Crystal record: ZrCo2As2 (P-3m1)

ZrCo2As2 was built from ZrCo2P2 (P-3m1) by replacing P by As.

The geometry is from r2SCAN (VASP, 450 eV cutoff) under symmetry constraints. Single-point runs followed with the hybrid HSE06 (VASP) and RPA@r2SCAN (VASP). Values from PBEsol (VASP) follow a separate relaxation.

Computing times, on virtual CPUs of a shared Intel Xeon server
Method | k-points | One run
r2SCAN (VASP) | 11×11×6 | not given
r2SCAN (GPAW) | 11×11×6 | 96 s on 6 CPUs
PBEsol (VASP) | 11×11×6 | not given
revTPSS (VASP) | 11×11×6 | not given
MGGAC (VASP) | 11×11×6 | not given
HSE06 (VASP) | 10×10×6 | not given
RPA@r2SCAN (VASP) | n/a | not given
PBEsol+DMFT (w2dynamics) | 14×14×8 | not given
One run is the wall time to compute the 5-atom cell from scratch, at fixed geometry with those k-points, plus any analysis of its bands, orbitals and charges, which differs between methods. HSE06 (VASP) takes its exact exchange from every second k-point along each axis. The RPA's time for a cell covers about twenty starts of its program, on the primitive cell and several k-meshes, which count as one run. DMFT's k-points and times are for primitive cells, which can have fewer atoms, and one run covers its bands and all the iterations of its loop.

The properties listed below are for a state with no moment on Co. The RPA's numerical error is about 5 meV per atom in a crystal with a clear gap and 15 in one without, or at times three times that, so it doesn't resolve smaller differences. Its formation energies count from magnetic elements whose own energies can be 0.1 to 0.2 eV per atom off. HSE06 tends to make a metal's bands too wide and its moments too large, so a GGA is often nearer to measurement. The density of states is a broadened average over interpolated bands, and can be 20% or more from the value at the Fermi level itself. A review of the runs doubts the density of states from r2SCAN (VASP), PBEsol (VASP) and MGGAC (VASP), as the average over energy may be far from the value at the Fermi level itself, and can even change the other way.

{"space_group": "P-3m1 (No. 164)", "abc_angstrom": [3.835, 3.835, 6.13], "angles": [90, 90, 120], "sites": [["As", "2d", 0.6667, 0.3333, 0.2688], ["Co", "2d", 0.3333, 0.6667, 0.3571], ["Zr", "1a", 0, 0, 0]]}

At 0 K, the machine-learned potential MACE-MPA-0 finds no imaginary vibration in a supercell of 40 atoms.

Property | Method and value
Formation energy (eV/atom) | r2SCAN gives −0.557, PBEsol gives −0.613, RPA@r2SCAN gives −0.533
Volume per atom (Å³) | r2SCAN gives 15.62, PBEsol gives 15.36
Density of states at E_F (states/eV per atom) | r2SCAN gives 0.83, HSE06 gives 0.40, PBEsol gives 0.87

It has no band gap in r2SCAN, and the states at the Fermi level are mainly Co d. It has none in HSE06 either. Dynamical mean-field theory (PBEsol+DMFT in w2dynamics; U = 7.3 eV and J = 0.88 eV on Co d; a static U of 2 eV on As p) describes the paramagnet at 600 K. Such results depend on U and J, and some true Mott insulators stay metals. The paramagnet is a Fermi liquid. It has a mass enhancement of 1.3 and no large unscreened d moment.